Relaxed structures: HfZrS3Se

In HfZrS3Se, one S atom in 12 (site 1 of 3) was replaced by P, Te or I. All runs used one cell of 24 atoms, in which the atoms and the lattice relaxed.

HfZrS3Se (P3m1), relaxed in PBE+D3(BJ) (VASP):
{"group": "P3m1", "cell": {"a": 3.65, "c": 11.62}, "sites": [["Hf", "1c", "2/3", "1/3", 0.9913], ["S", "1a", 0, 0, 0.3771], ["S", "1a", 0, 0, 0.8705], ["S", "1b", "1/3", "2/3", 0.6272], ["Se", "1b", "1/3", "2/3", 0.1318], ["Zr", "1c", "2/3", "1/3", 0.5022]]}

P substituting for S (site 1 of 3) in HfZrS3Se (P3m1), 1 in 12, spin-polarized, relaxed in PBE+D3(BJ) (VASP):
{"group": "P3m1", "cell": {"a": 7.289, "c": 11.503}, "sites": [["Hf", "1c", "2/3", "1/3", 0.011], ["Hf", "3d", 0.1667, 0.3333, 0.0087], ["P", "1a", 0, 0, 0.3664], ["S", "1b", "1/3", "2/3", 0.1305], ["S", "1b", "1/3", "2/3", 0.6252], ["S", "3d", 0.3313, 0.1656, 0.1318], ["S", "3d", 0.3353, 0.1676, 0.6251], ["S", "3d", 0.5005, 0.0011, 0.3709], ["Se", "1a", 0, 0, 0.8666], ["Se", "3d", 0.5008, 0.0016, 0.8673], ["Zr", "1c", "2/3", "1/3", 0.496], ["Zr", "3d", 0.1652, 0.3304, 0.4976]]}

Te substituting for S (site 1 of 3) in HfZrS3Se (P3m1), 1 in 12, relaxed in PBE+D3(BJ) (VASP):
{"group": "P3m1", "cell": {"a": 7.331, "c": 11.88}, "sites": [["Hf", "1c", "2/3", "1/3", 0.0037], ["Hf", "3d", 0.167, 0.334, 0.0038], ["S", "1b", "1/3", "2/3", 0.1228], ["S", "1b", "1/3", "2/3", 0.6296], ["S", "3d", 0.3323, 0.1661, 0.6262], ["S", "3d", 0.3343, 0.1672, 0.1212], ["S", "3d", 0.5, 0, 0.3831], ["Se", "1a", 0, 0, 0.8676], ["Se", "3d", 0.0002, 0.5001, 0.8667], ["Te", "1a", 0, 0, 0.3467], ["Zr", "1c", "2/3", "1/3", 0.5014], ["Zr", "3d", 0.1692, 0.3384, 0.5084]]}

I substituting for S (site 1 of 3) in HfZrS3Se (P3m1), 1 in 12, spin-polarized, relaxed in PBE+D3(BJ) (VASP):
{"group": "P3m1", "cell": {"a": 7.3, "c": 11.985}, "sites": [["Hf", "1c", "2/3", "1/3", 0.001], ["Hf", "3d", 0.167, 0.3339, 0.0027], ["I", "1a", 0, 0, 0.3457], ["S", "1b", "1/3", "2/3", 0.1212], ["S", "1b", "1/3", "2/3", 0.6353], ["S", "3d", 0.0031, 0.5016, 0.3835], ["S", "3d", 0.3311, 0.1655, 0.6264], ["S", "3d", 0.3354, 0.1677, 0.1198], ["Se", "1a", 0, 0, 0.8671], ["Se", "3d", 0.0005, 0.5003, 0.8661], ["Zr", "1c", "2/3", "1/3", 0.5042], ["Zr", "3d", 0.1729, 0.3457, 0.5102]]}
